Computed properties of YAl2InO6 (R-3)

This crystal was modelled from YSc3O6 (R-3; itself made from Sc2O3 by substitution) by replacing 66.7% of the Sc by Al in an ordered pattern, then replacing Sc by In.

We optimised the atoms and lattice with plane-wave r2SCAN in our DFT code, keeping the symmetry. We then ran the hybrid HSE06 (our DFT code) on the result. For comparison we relaxed it with PBEsol (our DFT code).

Computing times, on virtual CPUs of a shared Intel Xeon server
Method | k-points | One run
r2SCAN (our DFT code) | 6×6×6 | 58 s on 1 CPU
PBEsol (our DFT code) | 6×6×6 | 42 s on 1 CPU
r2SCAN+rVV10 (VASP) | 6×6×6 | not given
mBEEF (VASP) | 6×6×6 | not given
HSE06 (our DFT code) | 4×4×4 | 72 s on 1 CPU
DD-RSH-CAM (our DFT code) | 4×4×4 | 2.1 min on 1 CPU
HSE06+BSE (VASP) | 5×5×5 | not given
One run is the wall time to compute the 10-atom cell from scratch, at fixed geometry with those k-points, plus any analysis of its bands, orbitals and charges, which differs between methods. One run of DD-RSH-CAM (our DFT code) leaves out the run for its permittivity. The time of a method with +BSE in its name includes its semilocal bands and screening, but not the run whose gap it borrows.

The crystal is trigonal (R-3). Its primitive cell in fractional coordinates:
a, b, c = 5.943, 5.943, 5.943 Å; α, β, γ = 52.17°, 52.17°, 52.17°
O 0.4381 0.0845 0.6824
O 0.9155 0.3176 0.5619
O 0.3176 0.5619 0.9155
O 0.6824 0.4381 0.0845
O 0.0845 0.6824 0.4381
O 0.5619 0.9155 0.3176
Al 0.6855 0.6855 0.6855
Al 0.3145 0.3145 0.3145
In 0.5 0.5 0.5
Y 0 0 0

Y has 6 O at 2.24 Å.

Property | r2SCAN | HSE06 | PBEsol
Band gap (eV) | 4.54 | 5.56 | 3.80
Formation energy (eV/atom) | −2.905 | n/a | −2.707
Volume per atom (Å³) | 12.11 | n/a | 12.12
Mean static permittivity | 12.8 | n/a | 12.9
Bulk modulus (GPa) | n/a | n/a | 154
Harmonic-mean electron mass (m_e) | 0.401 | n/a | 0.384

In r2SCAN the gap is indirect; the valence edge is mainly O p; the conduction edge is mainly O s, In s and Y s. The hybrid DD-RSH-CAM in our DFT code disagrees on the band gap, giving 7.35 eV. Excitons were added by the Bethe-Salpeter equation (HSE06+BSE, in VASP), on PBEsol bands moved rigidly to the gap of HSE06. The equation's k-mesh and limited bands can put its refractive index 5% off, or 10% near the absorption edge. HSE06's gap is often 1 to 3 eV too narrow in a wide-gap crystal, and about 1 eV in a thin film, which puts the excitons too low by as much, and an index up to 15% too high. In HSE06+BSE, the mean refractive index at 589 nm is 1.96.

At 0 K, r2SCAN finds no imaginary vibration at the zone centre.